Relaxed structures from a DFT study of interstitial Ni in ZrO2 (P42/nmc)

They can include metastable forms and reference structures, such as a clean host or a free molecule. Learned potentials proposed many of the starting structures, and made any amorphous part.

A periodic cell (NiO40Zr20, charge +2, atomic moments summing to 1.9 μB), relaxed in r2SCAN:
61
Lattice="3.6008 7.2017 -5.2272 3.6008 7.2017 5.2272 7.2017 -3.6008 -5.2272" pbc="T T T"
O 9.918 2.745 -8.105
O 8.114 4.493 -7.63
Zr 9.959 4.495 -6.559
Zr 6.319 4.467 -6.55
O 6.251 2.686 -5.49
O 9.941 2.707 -5.489
O 6.301 6.217 -5.536
O 9.852 6.324 -5.481
O 13.604 9.918 -5.496
O 8.052 0.962 -5.069
O 8.141 4.436 -5.064
O 4.472 4.426 -5.046
O 11.707 8.145 -5.032
O 4.76 8.095 -4.758
O 7.838 8.1 -4.763
Zr 8.041 -0.755 -3.996
Zr 8.112 2.696 -3.956
Zr 4.452 6.14 -3.988
Zr 8.162 6.153 -3.991
Zr 8.173 10.046 -3.977
Zr 4.525 2.681 -3.871
Zr 11.708 6.384 -3.877
Zr 11.717 9.893 -3.912
Ni 6.3 8.11 -3.443
O 6.306 6.176 -2.969
O 6.304 10.05 -2.996
O 6.33 -0.952 -2.86
O 2.695 2.638 -2.881
O 6.335 2.722 -2.866
O 9.879 2.673 -2.864
O 9.869 6.361 -2.862
O 9.909 9.852 -2.879
O 8.098 0.895 -2.434
O 4.484 4.476 -2.423
O 8.11 4.502 -2.431
O 11.705 8.103 -2.406
O 8.136 11.718 -2.42
O 4.548 0.918 -2.244
O 4.674 8.1 -2.206
O 7.934 8.14 -2.209
Zr 2.701 0.898 -1.306
Zr 6.373 0.889 -1.343
Zr 2.697 4.525 -1.325
Zr 6.28 4.471 -1.34
Zr 9.838 4.497 -1.341
Zr 9.86 8.102 -1.335
Zr 6.331 11.71 -1.346
Zr 6.304 8.085 -0.892
O 6.201 2.673 -0.271
O 2.677 2.772 -0.324
O 9.957 6.267 -0.257
O 6.331 6.22 -0.18
O 6.265 9.959 -0.197
O 8.105 4.444 0.197
O 4.518 4.557 0.183
O 4.489 8.124 0.383
O 8.112 8.057 0.382
Zr 8.1 6.2 1.35
Zr 4.49 6.297 1.36
O 6.316 6.358 2.359
O 4.458 8.094 2.982

A periodic cell (NiO40Zr20, charge +4), relaxed in r2SCAN:
61
Lattice="3.6008 7.2017 -5.2272 3.6008 7.2017 5.2272 7.2017 -3.6008 -5.2272" pbc="T T T"
O 9.925 2.773 -8.101
O 8.099 4.487 -7.692
Zr 6.29 4.476 -6.596
Zr 9.931 4.489 -6.567
O 6.357 6.2 -5.592
O 6.241 2.709 -5.493
O 9.966 2.691 -5.492
O 9.837 6.364 -5.493
O 13.683 9.984 -5.496
O 8.008 0.991 -5.169
O 8.197 4.41 -5.168
O 4.478 4.431 -5.087
O 11.724 8.201 -5.106
O 4.941 8.087 -4.625
O 7.663 8.115 -4.625
Zr 8.032 -0.705 -4.075
Zr 8.178 6.105 -4.074
Zr 8.106 2.701 -4.004
Zr 4.437 6.114 -3.995
Zr 8.174 10.087 -3.996
Zr 4.56 2.698 -3.872
Zr 11.713 6.437 -3.89
Zr 11.706 9.901 -3.9
Ni 6.303 8.101 -3.342
O 6.328 6.272 -3.069
O 6.28 9.929 -3.071
O 6.372 -0.997 -2.87
O 2.716 2.645 -2.906
O 6.363 2.662 -2.855
O 9.848 2.737 -2.854
O 9.835 6.399 -2.87
O 9.884 9.826 -2.874
O 8.178 0.859 -2.542
O 4.536 4.503 -2.474
O 8.032 4.541 -2.539
O 11.712 8.115 -2.464
O 8.074 11.699 -2.474
O 4.562 0.884 -2.202
O 4.809 8.03 -2.179
O 7.796 8.172 -2.178
Zr 6.441 0.874 -1.435
Zr 2.72 4.526 -1.369
Zr 9.77 4.526 -1.436
Zr 2.703 0.899 -1.33
Zr 6.277 4.423 -1.292
Zr 9.879 8.112 -1.344
Zr 6.332 11.781 -1.293
Zr 6.303 8.101 -0.74
O 2.643 2.8 -0.368
O 6.127 2.619 -0.27
O 9.973 6.238 -0.265
O 6.359 6.191 -0.178
O 6.244 10.012 -0.18
O 8.085 4.401 0.122
O 4.524 4.566 0.141
O 4.452 8.148 0.392
O 8.153 8.055 0.392
Zr 8.095 6.163 1.337
Zr 4.45 6.3 1.351
O 6.291 6.354 2.324
O 4.447 8.122 3.026

A periodic cell (NiO40Zr20, charge +4, atomic moments summing to 1.9 μB), relaxed in r2SCAN:
61
Lattice="3.6008 7.2017 -5.2272 3.6008 7.2017 5.2272 7.2017 -3.6008 -5.2272" pbc="T T T"
O 9.79 2.74 -8.025
O 8.05 4.485 -7.646
Zr 6.234 4.382 -6.59
Zr 9.889 4.488 -6.55
O 6.375 6.265 -5.827
O 9.874 6.356 -5.466
O 6.239 2.692 -5.44
O 9.965 2.722 -5.425
O 13.584 9.975 -5.444
O 8.032 0.995 -5.087
O 4.512 4.51 -5.056
O 8.178 4.456 -5.099
O 11.719 8.174 -5.05
O 4.81 8.101 -4.763
O 7.751 8.113 -4.729
Zr 8.058 -0.736 -4.039
Zr 8.116 2.739 -3.962
Zr 8.344 6.201 -3.996
Zr 8.088 10.084 -4.005
Zr 4.586 2.753 -3.87
Zr 4.264 6.218 -3.932
Zr 11.787 6.411 -3.85
Zr 11.588 9.894 -3.875
O 6.312 6.159 -3.587
Ni 6.293 7.951 -3.425
O 6.277 9.707 -2.898
O 6.397 -1.043 -2.827
O 2.762 2.713 -2.811
O 6.38 2.702 -2.799
O 9.851 2.779 -2.809
O 9.972 6.326 -2.81
O 9.792 9.803 -2.819
O 8.196 0.832 -2.48
O 8.017 11.674 -2.458
O 4.535 4.576 -2.421
O 8.055 4.628 -2.442
O 11.686 8.112 -2.401
O 4.583 0.874 -2.241
O 4.758 7.702 -2.212
O 7.9 7.781 -2.204
Zr 6.435 0.878 -1.398
Zr 9.814 4.545 -1.379
Zr 2.725 1.032 -1.326
Zr 2.71 4.586 -1.327
Zr 9.847 8.074 -1.299
Zr 6.29 4.431 -1.245
Zr 6.322 11.798 -1.241
Zr 6.325 8.151 -0.858
O 6.168 2.632 -0.211
O 2.689 2.857 -0.235
O 6.372 6.248 -0.212
O 9.945 6.264 -0.201
O 6.316 10.026 -0.125
O 8.068 4.424 0.192
O 4.549 4.588 0.182
O 8.119 8.102 0.396
O 4.512 8.176 0.36
Zr 8.103 6.206 1.349
Zr 4.453 6.357 1.356
O 6.285 6.335 2.332
O 4.49 8.132 2.975

A periodic cell (NiO40Zr20), relaxed in r2SCAN:
61
Lattice="3.6008 7.2017 -5.2272 3.6008 7.2017 5.2272 7.2017 -3.6008 -5.2272" pbc="T T T"
O 9.815 2.719 -8.051
O 8.075 4.523 -7.6
Zr 6.297 4.464 -6.543
Zr 9.87 4.475 -6.53
O 6.38 6.282 -5.644
O 6.288 2.674 -5.484
O 9.919 2.675 -5.465
O 9.879 6.277 -5.462
O 13.484 9.879 -5.453
O 8.097 0.885 -4.954
O 8.12 4.432 -4.983
O 4.495 4.474 -4.994
O 11.676 8.082 -4.958
O 8.126 8.095 -4.92
Ni 6.276 7.764 -4.203
Zr 4.517 2.671 -3.95
Zr 8.089 -0.919 -3.905
Zr 8.096 2.659 -3.896
Zr 4.347 6.196 -3.87
Zr 8.2 6.183 -3.91
Zr 11.709 6.286 -3.923
Zr 8.075 9.91 -3.912
Zr 11.645 9.892 -3.933
O 6.284 6.218 -2.951
O 2.702 2.668 -2.912
O 9.894 2.682 -2.856
O 6.292 2.771 -2.884
O 9.884 9.891 -2.868
O 6.282 10.071 -2.851
O 6.301 -0.921 -2.845
O 9.931 6.305 -2.833
O 4.557 0.926 -2.386
O 4.442 4.511 -2.36
O 8.126 4.507 -2.35
O 8.123 11.745 -2.363
O 8.059 0.949 -2.329
O 4.474 8.081 -2.31
O 8.092 8.112 -2.317
O 11.691 8.084 -2.346
Zr 2.722 0.898 -1.471
Zr 6.306 0.879 -1.276
Zr 2.661 4.487 -1.279
Zr 6.275 4.485 -1.334
Zr 9.901 4.476 -1.285
Zr 6.287 8.092 -1.306
Zr 9.887 8.076 -1.305
Zr 6.306 11.686 -1.322
O 2.691 2.697 -0.306
O 6.309 2.694 -0.268
O 6.289 6.287 -0.325
O 6.29 9.891 -0.272
O 9.894 6.282 -0.243
O 4.514 4.485 0.247
O 8.088 4.484 0.248
O 0.851 0.871 0.311
O 4.487 8.096 0.271
O 8.094 8.081 0.261
Zr 4.48 6.285 1.287
Zr 8.124 6.272 1.293
O 6.308 6.368 2.249
O 4.469 8.09 2.865

A periodic cell (NiO40Zr20, charge +1, atomic moments summing to 1 μB), relaxed in r2SCAN:
61
Lattice="3.6008 7.2017 -5.2272 3.6008 7.2017 5.2272 7.2017 -3.6008 -5.2272" pbc="T T T"
O 9.874 2.691 -8.094
O 8.079 4.49 -7.626
Zr 6.297 4.482 -6.533
Zr 9.859 4.469 -6.539
O 6.275 2.672 -5.496
O 9.92 2.696 -5.466
O 6.371 6.272 -5.55
O 9.912 6.261 -5.466
O 13.586 9.92 -5.481
O 8.1 0.908 -4.999
O 8.097 4.439 -5.02
O 4.516 4.47 -5.017
O 11.685 8.133 -4.981
O 8.195 8.095 -4.945
Zr 8.169 6.206 -3.988
Zr 8.162 9.997 -4.001
Zr 8.019 -0.811 -3.896
Zr 4.515 2.684 -3.902
Zr 8.094 2.672 -3.933
Zr 4.431 6.193 -3.931
Zr 11.706 6.365 -3.882
Zr 11.68 9.91 -3.919
Ni 6.383 8.096 -3.53
O 6.296 6.199 -2.966
O 6.306 9.993 -2.955
O 2.696 2.68 -2.884
O 6.311 2.72 -2.873
O 9.876 2.675 -2.854
O 9.895 9.855 -2.873
O 6.268 -0.897 -2.842
O 9.891 6.316 -2.846
O 8.082 0.888 -2.359
O 4.479 4.494 -2.395
O 8.109 4.503 -2.407
O 11.685 8.082 -2.358
O 8.116 11.712 -2.396
O 4.516 0.928 -2.347
O 7.985 8.084 -2.315
O 4.48 8.103 -2.182
Zr 6.287 4.505 -1.353
Zr 2.71 0.902 -1.323
Zr 6.279 0.885 -1.278
Zr 2.686 4.502 -1.31
Zr 9.836 4.509 -1.323
Zr 9.849 8.089 -1.336
Zr 6.312 11.724 -1.333
Zr 6.242 8.112 -1.052
O 2.789 2.723 -0.316
O 6.294 2.736 -0.272
O 6.337 6.258 -0.236
O 9.955 6.278 -0.237
O 6.283 9.961 -0.224
O 8.135 4.484 0.222
O 4.524 4.555 0.201
O 8.097 8.082 0.292
O 4.556 8.109 0.403
O 1.125 0.903 0.457
Zr 4.48 6.291 1.349
Zr 8.077 6.262 1.318
O 6.299 6.33 2.342
O 4.472 8.088 2.996

A periodic cell (NiO40Zr20, charge +3, atomic moments summing to 1 μB), relaxed in r2SCAN:
61
Lattice="3.6008 7.2017 -5.2272 3.6008 7.2017 5.2272 7.2017 -3.6008 -5.2272" pbc="T T T"
O 9.923 2.749 -8.1
O 8.109 4.483 -7.656
Zr 6.294 4.47 -6.575
Zr 9.947 4.483 -6.56
O 6.316 6.202 -5.558
O 6.245 2.693 -5.482
O 9.961 2.696 -5.481
O 9.857 6.33 -5.486
O 13.635 9.95 -5.49
O 8.039 0.97 -5.114
O 4.477 4.43 -5.061
O 8.161 4.42 -5.114
O 11.712 8.168 -5.062
O 4.843 8.096 -4.686
O 7.784 8.098 -4.705
Zr 8.019 -0.745 -4.039
Zr 8.105 2.694 -3.985
Zr 4.445 6.139 -4.002
Zr 8.181 6.137 -4.046
Zr 8.177 10.046 -3.998
Zr 4.547 2.69 -3.861
Zr 11.718 6.407 -3.87
Zr 11.712 9.896 -3.898
Ni 6.307 8.11 -3.328
O 6.319 6.295 -3.029
O 6.289 9.929 -3.05
O 6.34 -0.965 -2.864
O 2.714 2.667 -2.878
O 9.854 6.373 -2.864
O 9.897 9.845 -2.872
O 6.358 2.67 -2.849
O 9.851 2.721 -2.848
O 8.154 0.849 -2.481
O 8.049 4.547 -2.484
O 4.539 4.508 -2.449
O 11.705 8.111 -2.428
O 8.077 11.688 -2.446
O 4.548 0.893 -2.212
O 7.883 8.165 -2.159
O 4.708 8.078 -2.149
Zr 6.408 0.868 -1.391
Zr 9.795 4.52 -1.393
Zr 2.703 0.896 -1.289
Zr 6.285 4.432 -1.292
Zr 2.719 4.52 -1.348
Zr 9.867 8.109 -1.335
Zr 6.324 11.756 -1.294
Zr 6.296 8.092 -0.793
O 6.181 2.645 -0.265
O 2.682 2.786 -0.342
O 9.957 6.258 -0.261
O 6.345 6.198 -0.169
O 6.254 9.989 -0.176
O 8.099 4.423 0.164
O 4.524 4.555 0.167
O 4.488 8.129 0.429
O 8.117 8.057 0.416
Zr 8.087 6.183 1.355
Zr 4.461 6.29 1.368
O 6.293 6.328 2.357
O 4.456 8.113 3.026

A periodic cell (NiO40Zr20, charge +3, atomic moments summing to 2.8 μB), relaxed in r2SCAN:
61
Lattice="3.6008 7.2017 -5.2272 3.6008 7.2017 5.2272 7.2017 -3.6008 -5.2272" pbc="T T T"
O 9.901 2.736 -8.088
O 8.108 4.499 -7.64
Zr 6.306 4.482 -6.551
Zr 9.936 4.483 -6.556
O 6.254 2.694 -5.474
O 9.955 2.696 -5.476
O 6.316 6.219 -5.519
O 9.852 6.333 -5.473
O 13.619 9.942 -5.475
O 8.052 0.959 -5.082
O 8.155 4.43 -5.082
O 4.471 4.434 -5.039
O 11.72 8.154 -5.048
O 4.784 8.094 -4.766
O 7.821 8.1 -4.765
Zr 7.993 -0.749 -4.004
Zr 8.105 2.694 -3.965
Zr 4.413 6.135 -3.969
Zr 8.207 6.138 -4.008
Zr 8.206 10.054 -3.962
Zr 4.544 2.674 -3.87
Zr 11.728 6.384 -3.879
Zr 11.709 9.896 -3.905
Ni 6.301 8.105 -3.533
O 6.291 9.908 -2.952
O 6.318 -0.945 -2.853
O 2.714 2.66 -2.867
O 6.317 6.306 -2.938
O 9.88 6.349 -2.853
O 9.918 9.861 -2.858
O 6.35 2.689 -2.842
O 9.859 2.702 -2.842
O 8.136 0.857 -2.459
O 8.069 4.538 -2.458
O 4.521 4.508 -2.428
O 11.708 8.098 -2.414
O 8.092 11.688 -2.426
O 4.547 0.901 -2.251
O 4.65 8.076 -2.232
O 7.957 8.155 -2.229
Zr 6.389 0.88 -1.371
Zr 9.818 4.511 -1.373
Zr 2.701 0.896 -1.332
Zr 2.706 4.509 -1.324
Zr 6.281 4.452 -1.293
Zr 9.877 8.111 -1.332
Zr 6.327 11.738 -1.297
Zr 6.303 8.093 -0.918
O 2.687 2.769 -0.3
O 6.192 2.651 -0.247
O 6.335 6.23 -0.183
O 9.957 6.26 -0.247
O 6.269 9.96 -0.189
O 8.091 4.438 0.178
O 4.533 4.553 0.191
O 4.499 8.13 0.369
O 8.106 8.059 0.368
Zr 8.074 6.205 1.349
Zr 4.462 6.311 1.356
O 6.29 6.335 2.365
O 4.457 8.103 2.975

A periodic cell (NiO40Zr20), relaxed in r2SCAN:
61
Lattice="3.6008 7.2017 -5.2272 3.6008 7.2017 5.2272 7.2017 -3.6008 -5.2272" pbc="T T T"
O 9.879 2.702 -8.098
O 8.097 4.509 -7.596
Zr 6.305 4.486 -6.545
Zr 9.887 4.499 -6.533
O 6.302 6.275 -5.577
O 6.295 2.694 -5.482
O 9.913 2.706 -5.482
O 9.899 6.293 -5.469
O 13.51 9.888 -5.494
O 8.108 0.923 -4.98
O 4.49 4.475 -5.006
O 8.097 4.476 -4.98
O 11.688 8.109 -4.979
O 8.129 8.101 -4.921
Zr 8.037 -0.847 -3.918
Zr 4.518 2.692 -3.929
Zr 8.103 2.699 -3.919
Zr 4.446 6.238 -3.933
Zr 8.175 6.245 -3.916
Zr 11.716 6.316 -3.924
Ni 6.319 8.099 -3.92
Zr 11.704 9.902 -3.93
Zr 8.159 9.969 -3.935
O 2.708 2.685 -2.919
O 6.308 2.714 -2.872
O 9.899 2.684 -2.872
O 6.304 6.281 -2.933
O 6.302 9.914 -2.929
O 9.927 9.896 -2.87
O 6.276 -0.891 -2.845
O 9.935 6.286 -2.845
O 8.09 0.894 -2.357
O 4.496 4.51 -2.383
O 8.119 4.505 -2.357
O 11.712 8.092 -2.369
O 8.11 11.692 -2.383
O 4.519 0.914 -2.344
O 4.473 8.097 -2.276
O 8.134 8.094 -2.271
Zr 2.703 0.901 -1.368
Zr 6.301 0.895 -1.296
Zr 2.702 4.516 -1.318
Zr 6.299 4.505 -1.328
Zr 9.91 4.509 -1.299
Zr 6.304 8.104 -1.258
Zr 9.923 8.105 -1.306
Zr 6.308 11.703 -1.326
O 2.706 2.727 -0.349
O 6.301 2.717 -0.266
O 6.318 6.286 -0.281
O 6.287 9.919 -0.28
O 9.912 6.309 -0.24
O 4.513 4.528 0.22
O 8.117 4.495 0.248
O 0.881 0.9 0.302
O 4.517 8.107 0.293
O 8.086 8.098 0.297
Zr 4.488 6.311 1.296
Zr 8.093 6.286 1.305
O 6.297 6.313 2.307
O 4.489 8.084 2.88

A periodic cell (NiO96Zr48, charge +2, atomic moments summing to 1.9 μB), relaxed in r2SCAN:
145
Lattice="0 -7.2017 10.4544 7.2017 -10.8025 0 7.2017 10.8025 0" pbc="T T T"
O 4.562 -6.362 0.248
O 8.089 -6.206 0.213
O 4.497 -2.791 0.211
O 8.06 0.903 0.227
O 11.741 0.895 0.227
O 8.038 4.441 0.247
O 4.502 4.592 0.216
O 8.099 8.008 0.212
O 8.031 -2.642 0.276
O 11.768 -2.645 0.276
O 1.159 0.901 0.454
O 4.233 0.903 0.453
Zr 8.037 -7.937 1.246
Zr 0.843 -1.064 1.245
Zr 4.556 -1.062 1.245
Zr 4.51 -4.575 1.289
Zr 8.094 -4.427 1.303
Zr 11.707 -4.43 1.302
Zr 8.1 -0.868 1.326
Zr 11.699 -0.873 1.327
Zr 8.105 2.671 1.318
Zr 11.703 2.667 1.315
Zr 4.564 2.862 1.252
Zr 8.091 6.227 1.291
Ni 2.697 0.914 1.765
O 9.899 -7.949 2.21
O 2.7 -1.02 2.228
O 6.314 -8.14 2.342
O 2.7 -4.526 2.325
O 6.296 -4.499 2.336
O 6.276 -0.854 2.346
O 9.9 -0.876 2.35
O 13.523 -0.86 2.346
O 6.29 2.666 2.341
O 9.903 2.671 2.33
O 6.304 6.302 2.335
O 9.9 -4.476 2.353
O 0.891 -2.708 2.843
O 4.505 -2.707 2.844
O 4.505 -6.33 2.866
O 8.089 -6.292 2.85
O 8.092 -2.669 2.872
O 11.709 -2.671 2.874
O 8.082 0.901 2.867
O 11.721 0.897 2.866
O 4.513 4.508 2.851
O 8.097 4.473 2.869
O 8.265 -9.888 3.007
O 4.335 0.925 3.006
Zr 6.346 -9.905 3.904
Zr 2.701 -6.32 3.907
Zr 6.307 -6.304 3.931
Zr 9.903 -6.262 3.892
Zr 2.697 -2.757 3.886
Zr 6.29 -2.705 3.928
Zr 9.899 -2.683 3.911
Zr 13.512 -2.704 3.929
Zr 6.256 0.898 3.904
Zr 9.902 0.9 3.906
Zr 6.295 4.499 3.933
Zr 2.699 0.882 4.322
O 2.698 -4.526 4.927
O 6.311 -4.504 4.945
O 9.9 -4.482 4.947
O 13.491 -4.504 4.947
O 9.898 2.691 4.939
O 6.344 -11.695 4.958
O 6.354 -8.116 4.952
O 9.897 -8.027 5.02
O 2.702 -1.004 5.029
O 6.254 -0.893 4.957
O 9.902 -0.887 4.955
O 6.245 2.687 4.952
O 4.526 -9.9 5.454
O 4.52 -6.32 5.492
O 8.089 -6.277 5.472
O 11.71 -6.28 5.474
O 0.876 -2.736 5.47
O 4.523 -2.74 5.468
O 8.09 -2.681 5.473
O 11.71 -2.683 5.473
O 8.071 0.902 5.454
O 8.077 4.484 5.493
O 8.142 -9.913 5.605
O 4.457 0.886 5.605
Zr 4.496 -8.124 6.522
Zr 0.894 -4.521 6.531
Zr 4.503 -4.524 6.531
Zr 8.104 -4.475 6.506
Zr 11.697 -4.477 6.507
Zr 8.101 -0.882 6.511
Zr 11.697 -0.882 6.511
Zr 8.105 2.68 6.522
Zr 8.084 -11.772 6.571
Zr 8.092 -8.052 6.555
Zr 11.71 -8.058 6.558
Zr 4.514 -0.977 6.567
O 2.7 -8.073 7.523
O 2.699 -4.526 7.516
O 9.899 -0.909 7.549
O 6.282 -11.719 7.58
O 9.902 -11.689 7.596
O 6.297 -8.082 7.572
O 9.899 -8.112 7.601
O 6.315 -4.514 7.563
O 9.9 -4.511 7.558
O 13.485 -4.513 7.562
O 6.315 -0.916 7.58
O 6.303 2.721 7.572
O 8.098 -13.502 8.072
O 4.497 -9.9 8.06
O 8.114 -6.314 8.078
O 11.687 -6.316 8.077
O 4.501 -2.701 8.074
O 8.104 -2.714 8.09
O 11.694 -2.714 8.09
O 8.102 0.901 8.06
O 8.088 -9.903 8.15
O 0.884 -6.291 8.156
O 4.514 -6.289 8.157
O 4.511 0.905 8.15
Zr 6.293 -13.496 9.125
Zr 2.698 -9.964 9.109
Zr 6.288 -9.91 9.132
Zr 9.901 -9.871 9.135
Zr 2.698 -6.298 9.137
Zr 6.342 -6.302 9.092
Zr 9.901 -6.311 9.145
Zr 13.459 -6.302 9.092
Zr 6.304 -2.696 9.126
Zr 9.9 -2.741 9.113
Zr 2.699 -2.635 9.129
Zr 6.311 0.891 9.131
O 2.696 -8.182 10.089
O 2.689 -4.422 10.085
O 6.42 -15.334 10.172
O 6.292 -11.704 10.168
O 9.899 -11.637 10.212
O 6.174 -8.07 10.177
O 9.897 -8.083 10.218
O 13.63 -8.072 10.176
O 6.172 -4.532 10.172
O 9.902 -4.522 10.189
O 9.901 -0.974 10.172
O 6.302 -0.905 10.169

A periodic cell (NiO96Zr48, charge +4), relaxed in r2SCAN:
145
Lattice="0 -7.2017 10.4544 7.2017 -10.8025 0 7.2017 10.8025 0" pbc="T T T"
O 4.622 -6.405 0.214
O 8.109 -6.15 0.176
O 4.475 -2.843 0.174
O 8.027 0.899 0.178
O 11.774 0.899 0.177
O 7.978 4.399 0.216
O 4.489 4.648 0.177
O 8.131 7.966 0.174
O 7.955 -2.6 0.252
O 11.848 -2.599 0.253
O 1.338 0.901 0.591
O 4.063 0.912 0.591
Zr 8.03 -7.871 1.195
Zr 0.825 -1.12 1.205
Zr 4.566 -1.121 1.193
Zr 4.581 2.931 1.207
Zr 4.508 -4.625 1.258
Zr 8.095 -4.374 1.278
Zr 11.707 -4.376 1.277
Zr 8.095 -0.853 1.318
Zr 11.698 -0.854 1.32
Zr 8.103 2.653 1.309
Zr 11.711 2.652 1.307
Zr 8.093 6.181 1.257
Ni 2.7 0.911 1.869
O 9.902 -8.058 2.127
O 2.699 -0.921 2.135
O 6.339 -8.199 2.31
O 2.701 -4.566 2.319
O 6.294 -4.501 2.32
O 9.898 -0.872 2.344
O 6.253 -0.803 2.318
O 13.543 -0.813 2.322
O 6.268 2.614 2.315
O 9.905 2.664 2.316
O 6.307 6.301 2.321
O 9.9 -4.438 2.357
O 4.522 -6.365 2.839
O 8.126 -6.328 2.803
O 0.93 -2.676 2.801
O 4.469 -2.672 2.801
O 8.079 -2.639 2.842
O 11.717 -2.643 2.842
O 8.092 0.9 2.838
O 11.711 0.898 2.838
O 8.087 4.439 2.84
O 4.475 4.477 2.805
O 8.409 -9.897 3.032
O 4.192 0.917 3.033
Zr 6.321 -9.905 3.896
Zr 2.704 -6.346 3.872
Zr 6.33 -6.294 3.912
Zr 9.901 -6.204 3.918
Zr 2.7 -2.816 3.913
Zr 6.271 -2.707 3.904
Zr 13.526 -2.706 3.905
Zr 9.898 -2.647 3.882
Zr 6.281 0.896 3.896
Zr 9.901 0.903 3.88
Zr 6.278 4.507 3.913
Zr 2.7 0.872 4.475
O 6.387 -11.703 4.933
O 6.415 -8.11 4.914
O 2.701 -4.566 4.917
O 6.328 -4.497 4.919
O 13.474 -4.497 4.919
O 9.898 -4.444 4.943
O 6.211 -0.901 4.933
O 6.189 2.692 4.915
O 9.899 2.671 4.926
O 9.904 -7.989 5.026
O 2.696 -1.055 5.043
O 9.904 -0.853 4.954
O 4.6 -9.893 5.399
O 8.1 -6.246 5.428
O 11.701 -6.244 5.427
O 0.876 -2.775 5.434
O 4.523 -2.773 5.437
O 8.085 -2.655 5.433
O 11.717 -2.658 5.431
O 8 0.906 5.401
O 4.551 -6.335 5.466
O 8.048 4.47 5.468
O 8.127 -9.918 5.612
O 4.473 0.882 5.613
Zr 4.493 -8.127 6.506
Zr 8.088 -8.023 6.525
Zr 11.709 -8.021 6.524
Zr 0.894 -4.547 6.523
Zr 4.504 -4.549 6.525
Zr 8.108 -4.441 6.476
Zr 11.696 -4.443 6.475
Zr 8.103 -0.875 6.494
Zr 11.699 -0.874 6.494
Zr 8.106 2.676 6.506
Zr 8.08 -11.815 6.552
Zr 4.526 -1.011 6.554
O 6.301 -8.054 7.542
O 2.7 -8.037 7.478
O 2.699 -4.551 7.48
O 6.329 -4.526 7.54
O 9.902 -4.482 7.54
O 13.473 -4.526 7.541
O 9.9 -0.914 7.532
O 6.298 2.751 7.543
O 6.281 -11.724 7.566
O 9.902 -11.674 7.59
O 9.9 -8.137 7.583
O 6.321 -0.919 7.567
O 8.105 -13.503 8.036
O 4.489 -9.894 8.01
O 8.152 -6.312 8.017
O 11.649 -6.315 8.017
O 4.496 -2.703 8.038
O 8.112 0.913 8.011
O 8.075 -9.899 8.136
O 8.099 -2.711 8.056
O 11.703 -2.709 8.055
O 4.527 0.91 8.137
O 0.884 -6.281 8.174
O 4.514 -6.275 8.172
Zr 6.386 -6.294 9.019
Zr 13.416 -6.297 9.019
Zr 6.303 -13.487 9.097
Zr 2.7 -9.995 9.094
Zr 6.28 -9.912 9.1
Zr 9.902 -9.843 9.077
Zr 2.699 -6.29 9.114
Zr 9.9 -6.316 9.13
Zr 9.901 -2.771 9.064
Zr 6.297 -2.686 9.1
Zr 2.7 -2.588 9.119
Zr 6.321 0.894 9.102
O 2.72 -8.2 10.028
O 2.681 -4.388 10.034
O 6.527 -15.364 10.132
O 6.288 -11.703 10.145
O 6.064 -8.031 10.132
O 6.072 -4.561 10.133
O 6.314 -0.9 10.146
O 6.539 2.772 10.134
O 9.903 -11.571 10.22
O 9.903 -8.078 10.222
O 9.898 -4.531 10.184
O 9.899 -1.029 10.165
